CsICl6 (R-3m)

The starting structure is a calculated one from the Open Quantum Materials Database.

How was it computed?
r2SCAN: meta-GGA DFT (our DFT code), gave the structure
HSE06: hybrid DFT (VASP), at the r2SCAN geometry
PBEsol: plane-wave DFT (our DFT code), relaxed for itself

Computing times, on virtual CPUs of a shared AMD EPYC server
Method | k-points | One run
r2SCAN (our DFT code) | 4×4×4 | 23 s on 1 CPU
PBEsol (our DFT code) | 4×4×4 | 15 s on 1 CPU
rSCAN (GPAW) | 4×4×4 | not given
mTASK (VASP) | 4×4×4 | not given
M05 (VASP) | 2×2×2 | not given
HSE06 (VASP) | 2×2×2 | not given
One run is the wall time to compute the 8-atom cell from scratch, at fixed geometry with those k-points, plus any analysis of its bands, orbitals and charges, which differs between methods.

Spin-orbit coupling is left out of the properties listed below, though the crystal holds I. The formation energy's elemental references include the I2 molecule.

Where are the atoms?
The crystal is trigonal (R-3m). Its primitive cell in fractional coordinates:
a, b, c = 6.54, 6.54, 6.54 Å; α, β, γ = 100.59°, 100.59°, 100.59°
Cl 0.7791 0.4319 0.7791
Cl 0.2209 0.5681 0.2209
Cl 0.7791 0.7791 0.4319
Cl 0.2209 0.2209 0.5681
Cl 0.4319 0.7791 0.7791
Cl 0.5681 0.2209 0.2209
I 0.5 0.5 0.5
Cs 0 0 0

What does the calculation predict?
Method | Band gap (eV) | Formation energy (eV/atom) | Volume per atom (Å³) | Mean static permittivity
r2SCAN | 2.41 | −0.817 | 32.91 | 8.2
HSE06 | 2.89 | n/a | n/a | n/a
PBEsol | 2.14 | −0.777 | 32.03 | n/a

In r2SCAN the gap is nearly direct; the valence edge is mainly Cl p; the conduction edge is mainly Cl p and I p. The machine-learned potential PET-OMat-S disagrees on the volume per atom, giving 36.64 Å³. M05 typically makes a semiconductor's gap 0.8 eV too wide. The hybrid M05 in the program VASP disagrees on the band gap, giving 3.96 eV.

What is known of its stability?
At 0 K, r2SCAN finds it unstable, with imaginary vibration at the zone centre (down to 27i cm⁻¹).